Relaxed structures: AgZn4

Films of AgZn4 were cut with (001), (100) or (110) faces. Each has the bulk's composition, and bare surfaces. Indices refer to the conventional cell of the ordered crystal (C2/m). On the cubic axes of the simpler crystal in which Zn and Ag aren't told apart, (001) is of the type {311}, (100) is of the type {211} and (110) is of the type {321}. The in-plane lattice was held at the bulk's, and all atoms relaxed.

AgZn4 (C2/m), relaxed in r2SCAN:
{"group": "C2/m", "cell": {"a": 9.074, "b": 2.815, "c": 6.622, "beta": 119.29}, "sites": [["Ag", "2a", 0, 0, 0], ["Zn", "4i", 0.1038, 0.5, 0.4072], ["Zn", "4i", 0.1948, 0, 0.794]]}

AgZn4 (C2/m), relaxed in r2SCAN+D4:
{"group": "C2/m", "cell": {"a": 9.044, "b": 2.8, "c": 6.606, "beta": 119.57}, "sites": [["Ag", "2a", 0, 0, 0], ["Zn", "4i", 0.104, 0.5, 0.4076], ["Zn", "4i", 0.1944, 0, 0.7938]]}

The (001) surface of AgZn4 (C2/m), 11.6 Å film, relaxed in r2SCAN:
10
Lattice="4.7491 -0.0085 0 -0.8299 2.6905 0 0 0 23.4727" pbc="T T F"
Zn 0.303 0.093 6.933
Zn 2.707 0.835 7.036
Ag 1.052 1.798 8.958
Zn 3.428 1.057 9.993
Zn 0.894 0.276 11.24
Zn 2.394 2.212 12.232
Zn -0.14 1.43 13.479
Ag 2.236 0.69 14.514
Zn 0.582 1.653 16.436
Zn 2.985 2.394 16.54

The (001) surface of AgZn4 (C2/m), 11.6 Å film, relaxed in PBEsol:
10
Lattice="4.7189 -0.0134 0 -0.8274 2.6825 0 0 0 23.4727" pbc="T T F"
Zn 2.333 0.72 6.875
Zn 3.811 2.644 7.364
Ag 1.042 1.79 9.01
Zn 3.4 1.049 9.958
Zn 0.873 0.269 11.279
Zn 2.392 2.207 12.194
Zn -0.136 1.427 13.515
Ag 2.223 0.686 14.463
Zn 3.345 2.501 16.109
Zn 0.931 1.756 16.598

The (001) surface of AgZn4 (C2/m), 11.6 Å film, relaxed in r2SCAN+D4:
10
Lattice="4.7321 -0.0051 0 -0.825 2.6748 0 0 0 23.4727" pbc="T T F"
Zn 0.311 0.096 6.932
Zn 2.703 0.834 7.052
Ag 1.046 1.787 8.969
Zn 3.417 1.054 9.999
Zn 0.891 0.275 11.246
Zn 2.387 2.201 12.227
Zn -0.139 1.422 13.473
Ag 2.232 0.688 14.503
Zn 0.575 1.642 16.421
Zn 2.967 2.38 16.541

The (100) surface of AgZn4 (C2/m), 11.8 Å film, relaxed in r2SCAN:
15
Lattice="6.6211 0 0 0 2.8156 0 0 0 23.9566" pbc="T T F"
Zn 5.758 1.408 6.889
Zn 3.675 0 7.04
Ag 1.609 1.408 7.882
Zn 6.206 0 9.085
Zn 4.06 1.408 9.478
Zn 2.032 0 10.352
Zn 6.599 1.408 11.269
Ag 4.396 0 11.978
Zn 2.194 1.408 12.688
Zn 0.14 0 13.605
Zn 4.732 1.408 14.479
Zn 2.587 0 14.872
Ag 0.563 1.408 16.075
Zn 5.118 0 16.917
Zn 3.034 1.408 17.067

The (100) surface of AgZn4 (C2/m), 11.8 Å film, relaxed in PBEsol:
15
Lattice="6.5656 0 0 0 2.8072 0 0 0 23.9566" pbc="T T F"
Zn 5.811 1.404 6.889
Zn 3.734 0 7.081
Ag 1.694 1.404 7.935
Zn 6.236 0 9.074
Zn 4.105 1.404 9.52
Zn 2.047 0 10.362
Zn 6.544 1.404 11.272
Ag 4.36 0 11.978
Zn 2.175 1.404 12.684
Zn 0.106 0 13.595
Zn 4.614 1.404 14.436
Zn 2.483 0 14.883
Ag 0.46 1.404 16.022
Zn 4.985 0 16.876
Zn 2.908 1.404 17.068

The (100) surface of AgZn4 (C2/m), 11.8 Å film, relaxed in r2SCAN+D4:
15
Lattice="6.6045 0 0 0 2.7991 0 0 0 23.9566" pbc="T T F"
Zn 5.761 1.4 6.893
Zn 3.677 0 7.041
Ag 1.613 1.4 7.898
Zn 6.189 0 9.097
Zn 4.048 1.4 9.482
Zn 2.027 0 10.362
Zn 6.584 1.4 11.271
Ag 4.385 0 11.978
Zn 2.186 1.4 12.686
Zn 0.14 0 13.595
Zn 4.723 1.4 14.474
Zn 2.582 0 14.86
Ag 0.554 1.4 16.059
Zn 5.094 0 16.916
Zn 3.009 1.4 17.063

The (110) surface of AgZn4 (C2/m), 10.5 Å film, relaxed in r2SCAN:
20
Lattice="4.749 -0.0051 0 -1.6541 5.8583 0 0 0 22.9543" pbc="T T F"
Zn 2.386 4.218 6.829
Zn 0.041 5.336 7.05
Ag 4.011 0.876 7.166
Zn 1.597 1.955 7.901
Zn -0.759 3.14 8.471
Zn 1.438 4.249 9.299
Zn -0.936 5.575 9.567
Ag 3.089 0.944 10.041
Zn 0.701 2.139 10.73
Zn 3.11 3.394 11.134
Zn 0.606 4.616 11.82
Zn 4.669 0.012 12.224
Ag 2.281 1.207 12.913
Zn -0.097 2.439 13.387
Zn 2.278 3.76 13.655
Zn -0.274 4.874 14.483
Zn 3.773 0.196 15.053
Ag 1.359 1.275 15.789
Zn 3.675 2.674 15.905
Zn 1.33 3.791 16.125

The (110) surface of AgZn4 (C2/m), 10.5 Å film, relaxed in PBEsol:
20
Lattice="4.7189 -0.0175 0 -1.6588 5.8264 0 0 0 22.9543" pbc="T T F"
Zn 2.36 4.098 6.812
Zn 0.021 5.239 7.049
Ag 3.99 0.769 7.259
Zn 1.593 1.888 7.922
Zn -0.756 3.078 8.503
Zn 1.427 4.214 9.29
Zn -0.953 5.532 9.557
Ag 3.062 0.919 10.068
Zn 0.696 2.121 10.741
Zn 3.083 3.355 11.153
Zn 0.589 4.595 11.802
Zn 4.635 0.002 12.213
Ag 2.269 1.205 12.886
Zn -0.095 2.436 13.398
Zn 2.245 3.736 13.664
Zn -0.291 4.889 14.451
Zn 3.738 0.236 15.032
Ag 1.34 1.355 15.695
Zn 3.65 2.711 15.905
Zn 1.312 3.852 16.142

The (110) surface of AgZn4 (C2/m), 10.5 Å film, relaxed in r2SCAN+D4:
20
Lattice="4.732 0.0063 0 -1.634 5.8266 0 0 0 22.9543" pbc="T T F"
Zn 2.403 4.172 6.822
Zn 0.057 5.283 7.054
Ag 3.997 0.862 7.179
Zn 1.593 1.931 7.911
Zn -0.749 3.108 8.498
Zn 1.453 4.224 9.291
Zn -0.914 5.538 9.571
Ag 3.082 0.939 10.053
Zn 0.699 2.132 10.73
Zn 3.101 3.387 11.149
Zn 0.621 4.593 11.806
Zn 4.657 0.022 12.224
Ag 2.275 1.215 12.901
Zn -0.096 2.436 13.383
Zn 2.269 3.757 13.664
Zn -0.261 4.866 14.457
Zn 3.763 0.222 15.043
Ag 1.359 1.292 15.775
Zn 3.665 2.697 15.9
Zn 1.319 3.808 16.132
